Relaxed structures: HfOs

One point defect at a time was put into strained HfOs: Hf vacancy; Hf-on-Os antisite. The perfect cell has 32 atoms. Its lattice was held, and the atoms relaxed.

HfOs (R-3m), under +2% of biaxial strain in the (111) plane, relaxed in PBE (VASP):
{"group": "R-3m", "cell": {"a": 4.695, "c": 5.549}, "sites": [["Hf", "3a", 0, 0, 0], ["Os", "3b", 0, 0, 0.5]]}

A neutral Hf vacancy in HfOs (R-3m), under +2% of biaxial strain in the (111) plane, 32-atom cell, relaxed in PBE (VASP):
{"group": "R-3m", "cell": {"a": 9.389, "c": 22.198}, "sites": [["Hf", "3b", 0, 0, 0.5], ["Hf", "6c", 0, 0, 0.2496], ["Hf", "9d", 0, 0.5, 0.5], ["Hf", "9e", 0, 0.5, 0], ["Hf", "18h", 0.009, 0.5045, 0.7478], ["Os", "6c", 0, 0, 0.126], ["Os", "6c", 0, 0, 0.3756], ["Os", "18h", 0.0025, 0.5013, 0.1255], ["Os", "18h", 0.0059, 0.503, 0.376]]}

A neutral Hf-on-Os antisite in HfOs (R-3m), under +2% of biaxial strain in the (111) plane, 32-atom cell, relaxed in PBE (VASP):
{"group": "R-3m", "cell": {"a": 9.389, "c": 22.198}, "sites": [["Hf", "3a", 0, 0, 0], ["Hf", "6c", 0, 0, 0.1282], ["Hf", "6c", 0, 0, 0.3762], ["Hf", "18h", 0.003, 0.5015, 0.1254], ["Hf", "18h", 0.0078, 0.5039, 0.3759], ["Os", "3b", 0, 0, 0.5], ["Os", "6c", 0, 0, 0.2503], ["Os", "9d", 0, 0.5, 0.5], ["Os", "9e", 0, 0.5, 0], ["Os", "18h", 0.0015, 0.5007, 0.7496]]}
